Crystal record: Li3CrP2O8 (C2/m)

The starting structure is Materials Project mp-1661932.

Method
VASP relaxed the atoms and the lattice in PBE+U, with PBE PAW potentials (Li_sv, O, P, Cr_pv), a 520 eV cutoff, Gaussian smearing of 0.05 eV, U = 3.7 eV on Cr d and 4×4×3 k-points along the computed cell's own vectors. r2SCAN was run once at that geometry, with no U, from the same starting spins. Its potential for Cr has the 3p shell in the core. The spins are collinear and spin–orbit coupling is left out, so no moment has an orbital part. An atom's moment is the part within a sphere round it, so the atoms' moments needn't add up to the cell's. In a test, such moments on V to Ni lay typically 0.2 to 0.4 μB from measured ordered moments. In a test, a search of spin orders like the one below ended with antiparallel spins for three in four known antiferromagnets, and with parallel ones for seven in eight ferromagnets.

Computing times, on virtual CPUs of a shared Intel Xeon server
Method | k-points | Work | Runs | Total CPU time
PBE+U (VASP) | 4×4×3 | 1 cell of 28 atoms, relaxed | 3 | 86 min
r2SCAN (VASP) | 4×4×3 | 1 cell of 28 atoms, fixed geometry | 1 | 66 min
A total includes any relaxation, mostly from another method's geometry, and further runs for band edges, spin states, other properties or references, whose cells and meshes can differ.

The PBE+U formation energy is against the pure elements, each relaxed by the same method but with no U on Cr. It includes the fitted corrections of Wang et al. (2021) that the Materials Project uses: −0.687 eV for each O and −1.999 eV for each Cr. In a test on known compounds, such values lay typically 0.05 eV per atom from measured enthalpies, and over 0.18 in one case of ten. It doesn't show whether the crystal is stable against other compounds.

Structure
The crystal is monoclinic, C2/m (No. 12), with a = 8.207 Å, b = 5.410 Å, c = 6.218 Å, β = 90.5°. These and the sites are of the conventional cell, and the computed one has 28 atoms.

Element | Site | Position | Spin moment in PBE+U (μB) | Spin moment in r2SCAN (μB)
Li | 4i | 0.3278, 0, 0.2740 | 0.00 | 0.00
Li | 2c | 0, 0, 1/2 | 0.00 | 0.00
O | 4i | 0.7573, 0, 0.0299 | 0.00 | 0.00
O | 4i | 0.2468, 0, 0.5629 | 0.00 | 0.00
O | 8j | 0.0318, 0.2689, 0.2293 | −0.01 | 0.00
P | 4i | 0.6500, 0, 0.2342 | 0.00 | 0.01
Cr | 2a | 0, 0, 0 | 2.94 | 2.89

Results
Property | Method and value
Net spin moment of the 28-atom cell | PBE+U gives 6.00 μB, r2SCAN gives 6.00 μB
Formation energy | PBE+U gives −2.683 eV/atom
Volume | PBE+U gives 9.86 Å³ per atom

In PBE+U the state given has parallel spins, and a gap at the computed k-points. Its spins started with sizes of 4 μB on Cr. The crystal was first relaxed from a start with parallel spins, and one other pattern of signs was then tried at that geometry. The first state is the one given. The other had antiparallel spins that cancel, and lay within 1 meV per atom of Cr of it, above or below. So small a difference leaves the true order open. The relaxation kept the symmetry of the atoms and their starting spins. Any distortions of under 0.02 Å were then averaged out. The crystal started in the space group P21/m and ended in C2/m.